Relaxed structures: TaGe2

Biaxial strain was applied to TaGe2 in the (0001) plane. Positive strain is tensile. The atoms and the rest of the lattice relaxed, so that the only stress is the imposed one.

TaGe2 (P6222), +0.75% biaxial strain in the (0001) plane, relaxed in PBEsol (GPAW):
{"group": "P6_222", "cell": {"a": 4.981, "c": 6.722}, "sites": [["Ge", "6j", 0.1642, 0.3283, 0.5], ["Ta", "3d", 0, 0.5, "1/6"]]}

TaGe2 (P6222), +1.5% biaxial strain in the (0001) plane, relaxed in PBEsol (GPAW):
{"group": "P6_222", "cell": {"a": 5.018, "c": 6.705}, "sites": [["Ge", "6j", 0.1643, 0.3285, 0.5], ["Ta", "3d", 0, 0.5, "1/6"]]}

TaGe2 (P6222), +2.25% biaxial strain in the (0001) plane, relaxed in PBEsol (GPAW):
{"group": "P6_222", "cell": {"a": 5.055, "c": 6.688}, "sites": [["Ge", "6j", 0.1644, 0.3288, 0.5], ["Ta", "3d", 0, 0.5, "1/6"]]}

TaGe2 (P6222), +2.25% biaxial strain in the (0001) plane, other dimensions held, relaxed in PBEsol (GPAW):
{"group": "P6_222", "cell": {"a": 5.055, "c": 6.739}, "sites": [["Ge", "6j", 0.1645, 0.329, 0.5], ["Ta", "3d", 0, 0.5, "1/6"]]}
